B7N6P (R3m)

The starting structure is that of BN (F-43m), with 1/7 of the N replaced by P in one ordered arrangement.

Our DFT code relaxed the cell in r2SCAN, with our DFT code's soft PAW datasets, plane waves to 500 eV, Gaussian smearing of 0.1 eV. A copy was also relaxed with PBEsol (our DFT code) and the machine-learned potential PET-OMat-S.

Computing times, on virtual CPUs of a shared AMD EPYC server
Method | k-points | One run
r2SCAN (our DFT code) | 14×14×14 | 2.7 min on 1 CPU
PBEsol (our DFT code) | 14×14×14 | 1.9 min on 1 CPU
rSCAN (VASP) | 14×14×14 | not given
mBEEF (VASP) | 14×14×14 | not given
HSE06 (our DFT code) | 13×13×13 | 59 s on 16 CPUs
PET-OMat-S | n/a | under 1 s on 1 CPU
One run is the wall time to compute the 14-atom cell from scratch, at fixed geometry with those k-points, plus any analysis of its bands, orbitals and charges, which differs between methods.

r2SCAN: This metal's phonons change too much with the k-mesh or smearing to give. The formation energy's elemental references include orthorhombic P. The density of states is a broadened average over interpolated bands, and can be 20% or more from the value at the Fermi level itself. The k-mesh alone can make changes of about 3% in the density of states, so its trend here is hardly resolved.

The crystal is trigonal (R3m). Its primitive cell in POSCAR format:
B7N6P
1.0
1.3106 2.27 0
-1.3106 2.27 0
0 -1.5133 15.4353
B N P
7 6 1
Direct
0.0058 0.0058 0.0175
0.2949 0.2949 0.8846
0.5633 0.5633 0.6899
0.8518 0.8518 0.5554
0.1403 0.1403 0.421
0.4289 0.4289 0.2866
0.7174 0.7174 0.1521
0.3281 0.3281 0.9843
0.8857 0.8857 0.6571
0.1741 0.1741 0.5222
0.4625 0.4625 0.3876
0.751 0.751 0.2531
0.0395 0.0395 0.1186
0.6067 0.6067 0.8202

Property | r2SCAN | PBEsol | PET-OMat-S
Formation energy (eV/atom) | −0.918 | −0.965 | −0.921
Volume per atom (Å³) | 6.56 | 6.52 | 6.60
Bulk modulus (GPa) | n/a | 321 | 309
Density of states within 0.4 eV of E_F (states/eV per atom) | 0.06 | 0.06 | n/a

It has no band gap in r2SCAN. It has none in HSE06 either. The tight-binding model GFN1-xTB disagrees on the band gap, giving 0.45 eV.

At 0 K, r2SCAN finds no imaginary vibration at the zone centre.